Orthorhombic Ti2SiSn from first principles

Ti2SiSn was built from Ti2SiGe (Pmm2; itself made from TiSi by substitution) by replacing Ge by Sn.

How was it computed?
Structure relaxed by PBEsol in the program VASP. Also run on that structure: r2SCAN (VASP). Relaxed separately: the machine-learned potential PET-OMat-S.

Computing times, on virtual CPUs of a shared server
Method | k-points | One run
PBEsol (VASP) | 11×10×9 | 2 min on 1 CPU
r2SCAN (VASP) | 11×10×9 | 4.5 min on 1 CPU
PET-OMat-S | n/a | under 1 s on 1 CPU
One run is the wall time to compute the 4-atom cell from scratch, at fixed geometry with those k-points, plus any analysis of its bands, orbitals and charges, which differs between methods.

A machine-learned potential finds that this structure, once disturbed, distorts and gains at least 10 meV per atom. The density of states is a broadened average over interpolated bands, and can be 20% or more from the value at the Fermi level itself. The Fermi velocity is from interpolated bands, which at times puts it 10 to 20% too low.

Where are the atoms?
The crystal is orthorhombic (Pmmm). Its primitive cell in fractional coordinates:
a, b, c = 3.784, 3.957, 4.443 Å; α, β, γ = 90°, 90°, 90°
Si 0.5 0.5 0.0508
Ti 0 0 0.0508
Ti 0.5 0 0.5508
Sn 0 0.5 0.5508

What does the calculation predict?
Property | PBEsol | PET-OMat-S | r2SCAN
Formation energy (eV/atom) | −0.373 | −0.292 | n/a
Volume per atom (Å³) | 16.63 | 17.32 | n/a
Density of states at E_F (states/eV per atom) | 0.66 | n/a | 0.59
Mean Fermi velocity (10⁵ m/s) | 3.5 | n/a | 3.7

It has no band gap in PBEsol, and the states at the Fermi level are mainly Ti d. With 14×14×12 k-points in place of 11×10×9, PBEsol gives a mean Fermi velocity of 3.8 × 10⁵ m/s.

What is known of its stability?
At 0 K, PET-OMat-S finds almost no stiffness against one strain.